ScZrRuCu (F-43m)

This crystal was built from ScZrRuIr (F-43m) by replacing Ir by Cu.

How was it computed?
Structure relaxed by r2SCAN in our DFT code. Relaxed separately: PBEsol (our DFT code) and the machine-learned potential MACE-MPA-0.

Computing times, on virtual CPUs of a shared AMD EPYC server
Method | k-points | One run
r2SCAN (our DFT code) | 10×10×10 | 24 s on 1 CPU
PBEsol (our DFT code) | 10×10×10 | 17 s on 1 CPU
revTPSS (VASP) | 10×10×10 | not given
mBEEF (VASP) | 10×10×10 | not given
HSE06 (our DFT code) | 8×8×8 | 29 s on 4 CPUs
sX-LDA (VASP) | 8×8×8 | not given
MACE-MPA-0 | n/a | under 1 s on 1 CPU
One run is the wall time to compute the 4-atom cell from scratch, at fixed geometry with those k-points, plus any analysis of its bands, orbitals and charges, which differs between methods. sX-LDA (VASP) takes its exact exchange from every second k-point along each axis.

The plasma energy is the unscreened one, from the bands' slopes on the Fermi surface, which was sampled on a fine grid of its own, and not on the k-mesh. It is not the plasmon's energy, which is shifted by transitions between bands. Among metals that have been measured, Drude fits to optical data mostly come within 10% of such values for simple and noble metals. They are up to about 40% lower for transition metals and their compounds, and lower still for strongly correlated ones. The resistivity is only the part that phonons cause in a perfect, ordered crystal, by the Boltzmann equation with harmonic phonons and no thermal expansion. In tests, half of 74 compounds measured 1.1 to 2 times r2SCAN's value, or 1.2 to 2.1 times PBEsol's, in part from their defects. A quarter measured more, carbides often several times as much, and a few about a third less than was computed.

Where are the atoms?
The crystal is cubic, F-43m (No. 216), with a = 6.479 Å. Its sites are Sc 4a (0, 0, 0); Zr 4b (0, 0, 1/2); Ru 4c (1/4, 1/4, 1/4); Cu 4d (1/4, 1/4, 3/4).

What does the calculation predict?
Property | r2SCAN | PBEsol | MACE-MPA-0
Formation energy (eV/atom) | −0.452 | −0.400 | −0.427
Volume per atom (Å³) | 17.00 | 16.56 | 17.24
Resistivity from phonons at 300 K (mean over directions), in μΩ cm | 19.3 | 22.0 | n/a
Drude plasma energy (mean over directions), in eV | 4.59 | 4.55 | n/a

It has no band gap in r2SCAN. It has none in HSE06 or sX-LDA either.

What is known of its stability?
At 0 K, r2SCAN finds no imaginary vibration in a supercell of 256 atoms.